Relaxed structures: PtAu5

Biaxial strain was applied to PtAu5 in the (100) plane. Positive strain is tensile. The atoms and the rest of the lattice relaxed, so that the only stress is the imposed one.

PtAu5 (Cmmm), relaxed in rMS-RPBEl (VASP):
{"group": "Cmmm", "cell": {"a": 4.14, "b": 11.958, "c": 4.053}, "sites": [["Au", "2c", 0, 0.5, 0.5], ["Au", "4i", 0, 0.3342, 0], ["Au", "4j", 0, 0.1647, 0.5], ["Pt", "2a", 0, 0, 0]]}

PtAu5 (Cmmm), relaxed in HISS (our DFT code):
{"group": "Cmmm", "cell": {"a": 4.121, "b": 12.322, "c": 4.033}, "sites": [["Au", "2c", 0, 0.5, 0.5], ["Au", "4i", 0, 0.3343, 0], ["Au", "4j", 0, 0.1643, 0.5], ["Pt", "2a", 0, 0, 0]]}

PtAu5 (Cmmm), relaxed in HSE06 (our DFT code):
{"group": "Cmmm", "cell": {"a": 4.132, "b": 12.317, "c": 4.038}, "sites": [["Au", "2c", 0, 0.5, 0.5], ["Au", "4i", 0, 0.3343, 0], ["Au", "4j", 0, 0.1643, 0.5], ["Pt", "2a", 0, 0, 0]]}

PtAu5 (Cmmm), -1.2% biaxial strain in the (100) plane, relaxed in r2SCAN (our DFT code):
{"group": "Cmmm", "cell": {"a": 4.251, "b": 11.931, "c": 4.025}, "sites": [["Au", "2c", 0, 0.5, 0.5], ["Au", "4i", 0, 0.334, 0], ["Au", "4j", 0, 0.1646, 0.5], ["Pt", "2a", 0, 0, 0]]}

PtAu5 (Cmmm), -1.2% biaxial strain in the (100) plane, relaxed in PBEsol (our DFT code):
{"group": "Cmmm", "cell": {"a": 4.2, "b": 11.82, "c": 3.997}, "sites": [["Au", "2c", 0, 0.5, 0.5], ["Au", "4i", 0, 0.3341, 0], ["Au", "4j", 0, 0.1651, 0.5], ["Pt", "2a", 0, 0, 0]]}

PtAu5 (Cmmm), -1.2% biaxial strain in the (100) plane, relaxed in r2SCAN+SOC (our DFT code):
{"group": "Cmmm", "cell": {"a": 4.238, "b": 11.913, "c": 4.01}, "sites": [["Au", "2c", 0, 0.5, 0.5], ["Au", "4i", 0, 0.334, 0], ["Au", "4j", 0, 0.1648, 0.5], ["Pt", "2a", 0, 0, 0]]}

PtAu5 (Cmmm), -1.2% biaxial strain in the (100) plane, relaxed in rMS-RPBEl (VASP):
{"group": "Cmmm", "cell": {"a": 4.215, "b": 11.821, "c": 4.003}, "sites": [["Au", "2c", 0, 0.5, 0.5], ["Au", "4i", 0, 0.3341, 0], ["Au", "4j", 0, 0.1648, 0.5], ["Pt", "2a", 0, 0, 0]]}

PtAu5 (Cmmm), -1.2% biaxial strain in the (100) plane, relaxed in HSE06 (our DFT code):
{"group": "Cmmm", "cell": {"a": 4.218, "b": 12.168, "c": 3.99}, "sites": [["Au", "2c", 0, 0.5, 0.5], ["Au", "4i", 0, 0.3341, 0], ["Au", "4j", 0, 0.1644, 0.5], ["Pt", "2a", 0, 0, 0]]}

PtAu5 (Cmmm), -2.4% biaxial strain in the (100) plane, relaxed in r2SCAN (our DFT code):
{"group": "Cmmm", "cell": {"a": 4.326, "b": 11.786, "c": 3.976}, "sites": [["Au", "2c", 0, 0.5, 0.5], ["Au", "4i", 0, 0.3339, 0], ["Au", "4j", 0, 0.1647, 0.5], ["Pt", "2a", 0, 0, 0]]}

PtAu5 (Cmmm), -2.4% biaxial strain in the (100) plane, relaxed in PBEsol (our DFT code):
{"group": "Cmmm", "cell": {"a": 4.273, "b": 11.676, "c": 3.949}, "sites": [["Au", "2c", 0, 0.5, 0.5], ["Au", "4i", 0, 0.334, 0], ["Au", "4j", 0, 0.1652, 0.5], ["Pt", "2a", 0, 0, 0]]}

PtAu5 (Cmmm), -2.4% biaxial strain in the (100) plane, relaxed in r2SCAN+SOC (our DFT code):
{"group": "Cmmm", "cell": {"a": 4.314, "b": 11.769, "c": 3.962}, "sites": [["Au", "2c", 0, 0.5, 0.5], ["Au", "4i", 0, 0.3339, 0], ["Au", "4j", 0, 0.165, 0.5], ["Pt", "2a", 0, 0, 0]]}

PtAu5 (Cmmm), -2.4% biaxial strain in the (100) plane, relaxed in rMS-RPBEl (VASP):
{"group": "Cmmm", "cell": {"a": 4.286, "b": 11.678, "c": 3.954}, "sites": [["Au", "2c", 0, 0.5, 0.5], ["Au", "4i", 0, 0.334, 0], ["Au", "4j", 0, 0.165, 0.5], ["Pt", "2a", 0, 0, 0]]}

PtAu5 (Cmmm), -2.4% biaxial strain in the (100) plane, relaxed in HSE06 (our DFT code):
{"group": "Cmmm", "cell": {"a": 4.293, "b": 12.02, "c": 3.942}, "sites": [["Au", "2c", 0, 0.5, 0.5], ["Au", "4i", 0, 0.3339, 0], ["Au", "4j", 0, 0.1645, 0.5], ["Pt", "2a", 0, 0, 0]]}

PtAu5 (Cmmm), -3.6% biaxial strain in the (100) plane, relaxed in r2SCAN (our DFT code):
{"group": "Cmmm", "cell": {"a": 4.4, "b": 11.641, "c": 3.927}, "sites": [["Au", "2c", 0, 0.5, 0.5], ["Au", "4i", 0, 0.3337, 0], ["Au", "4j", 0, 0.1648, 0.5], ["Pt", "2a", 0, 0, 0]]}

PtAu5 (Cmmm), -3.6% biaxial strain in the (100) plane, relaxed in PBEsol (our DFT code):
{"group": "Cmmm", "cell": {"a": 4.344, "b": 11.533, "c": 3.9}, "sites": [["Au", "2c", 0, 0.5, 0.5], ["Au", "4i", 0, 0.3339, 0], ["Au", "4j", 0, 0.1653, 0.5], ["Pt", "2a", 0, 0, 0]]}

PtAu5 (Cmmm), -3.6% biaxial strain in the (100) plane, relaxed in r2SCAN+SOC (our DFT code):
{"group": "Cmmm", "cell": {"a": 4.388, "b": 11.624, "c": 3.913}, "sites": [["Au", "2c", 0, 0.5, 0.5], ["Au", "4i", 0, 0.3338, 0], ["Au", "4j", 0, 0.1651, 0.5], ["Pt", "2a", 0, 0, 0]]}

PtAu5 (Cmmm), -3.6% biaxial strain in the (100) plane, relaxed in rMS-RPBEl (VASP):
{"group": "Cmmm", "cell": {"a": 4.357, "b": 11.534, "c": 3.906}, "sites": [["Au", "2c", 0, 0.5, 0.5], ["Au", "4i", 0, 0.3339, 0], ["Au", "4j", 0, 0.1651, 0.5], ["Pt", "2a", 0, 0, 0]]}

PtAu5 (Cmmm), -3.6% biaxial strain in the (100) plane, relaxed in HISS (our DFT code):
{"group": "Cmmm", "cell": {"a": 4.353, "b": 11.874, "c": 3.888}, "sites": [["Au", "2c", 0, 0.5, 0.5], ["Au", "4i", 0, 0.3338, 0], ["Au", "4j", 0, 0.1646, 0.5], ["Pt", "2a", 0, 0, 0]]}

PtAu5 (Cmmm), -3.6% biaxial strain in the (100) plane, relaxed in HSE06 (our DFT code):
{"group": "Cmmm", "cell": {"a": 4.366, "b": 11.872, "c": 3.893}, "sites": [["Au", "2c", 0, 0.5, 0.5], ["Au", "4i", 0, 0.3338, 0], ["Au", "4j", 0, 0.1647, 0.5], ["Pt", "2a", 0, 0, 0]]}

PtAu5 (Cmmm), -3.6% biaxial strain in the (100) plane, other dimensions held, relaxed in r2SCAN (our DFT code):
{"group": "Cmmm", "cell": {"a": 4.174, "b": 11.641, "c": 3.927}, "sites": [["Au", "2c", 0, 0.5, 0.5], ["Au", "4i", 0, 0.3339, 0], ["Au", "4j", 0, 0.1653, 0.5], ["Pt", "2a", 0, 0, 0]]}

PtAu5 (Cmmm), -3.6% biaxial strain in the (100) plane, other dimensions held, relaxed in PBEsol (our DFT code):
{"group": "Cmmm", "cell": {"a": 4.124, "b": 11.533, "c": 3.9}, "sites": [["Au", "2c", 0, 0.5, 0.5], ["Au", "4i", 0, 0.3339, 0], ["Au", "4j", 0, 0.1656, 0.5], ["Pt", "2a", 0, 0, 0]]}

PtAu5 (Cmmm), -3.6% biaxial strain in the (100) plane, other dimensions held, relaxed in r2SCAN+SOC (our DFT code):
{"group": "Cmmm", "cell": {"a": 4.16, "b": 11.624, "c": 3.913}, "sites": [["Au", "2c", 0, 0.5, 0.5], ["Au", "4i", 0, 0.3339, 0], ["Au", "4j", 0, 0.1655, 0.5], ["Pt", "2a", 0, 0, 0]]}

PtAu5 (Cmmm), -3.6% biaxial strain in the (100) plane, other dimensions held, relaxed in rMS-RPBEl (VASP):
{"group": "Cmmm", "cell": {"a": 4.14, "b": 11.534, "c": 3.906}, "sites": [["Au", "2c", 0, 0.5, 0.5], ["Au", "4i", 0, 0.3339, 0], ["Au", "4j", 0, 0.1655, 0.5], ["Pt", "2a", 0, 0, 0]]}

PtAu5 (Cmmm), -3.6% biaxial strain in the (100) plane, other dimensions held, relaxed in HSE06 (our DFT code):
{"group": "Cmmm", "cell": {"a": 4.132, "b": 11.872, "c": 3.893}, "sites": [["Au", "2c", 0, 0.5, 0.5], ["Au", "4i", 0, 0.3339, 0], ["Au", "4j", 0, 0.1652, 0.5], ["Pt", "2a", 0, 0, 0]]}
